Tetragonal SrZnRhSn2 from first principles

The starting structure is a calculated one from the Open Quantum Materials Database.

Method
Structure relaxed by r2SCAN in the program VASP. Relaxed separately: PBEsol (VASP) and the machine-learned potential MACE-MPA-0.

Computing times, on virtual CPUs of a shared AMD EPYC server
Method | k-points | One run
r2SCAN (VASP) | 7×7×3 | not given
r2SCAN (GPAW) | 7×7×3 | 12 min on 8 CPUs
PBEsol (VASP) | 7×7×3 | not given
OFR2 (VASP) | 7×7×3 | not given
MACE-MPA-0 | n/a | under 1 s on 1 CPU
One run is the wall time to compute the 10-atom cell from scratch, at fixed geometry with those k-points, plus any analysis of its bands, orbitals and charges, which differs between methods.

The density of states is a broadened average over interpolated bands, and can be 20% or more from the value at the Fermi level itself.

Structure
{"space_group": "P4/nmm (No. 129, origin choice 1)", "abc_angstrom": [4.612, 4.612, 10.957], "angles": [90, 90, 90], "sites": [["Zn", "2a", 0, 0, 0], ["Sr", "2c", 0.5, 0, 0.2493], ["Rh", "2c", 0, 0.5, 0.3811], ["Sn", "2b", 0, 0, 0.5], ["Sn", "2c", 0, 0.5, 0.1432]]}

Properties
Property | Method and value
Formation energy (eV/atom) | r2SCAN gives −0.559, PBEsol gives −0.530, MACE-MPA-0 gives −0.529
Volume per atom (Å³) | r2SCAN gives 23.30, PBEsol gives 22.75, MACE-MPA-0 gives 23.75
Bulk modulus (GPa) | PBEsol gives 76, MACE-MPA-0 gives 57
Density of states at E_F (states/eV per atom) | r2SCAN gives 0.44, PBEsol gives 0.47
Highest phonon at Γ (cm⁻¹) | PBEsol gives 215, MACE-MPA-0 gives 179

It has no band gap in r2SCAN, and the states at the Fermi level are mainly Rh d and Sn p. With 10×10×4 k-points in place of 7×7×3, r2SCAN gives a density of states at E_F of 0.40 states/eV per atom.

Stability
At 0 K, PBEsol finds no imaginary vibration at the zone centre.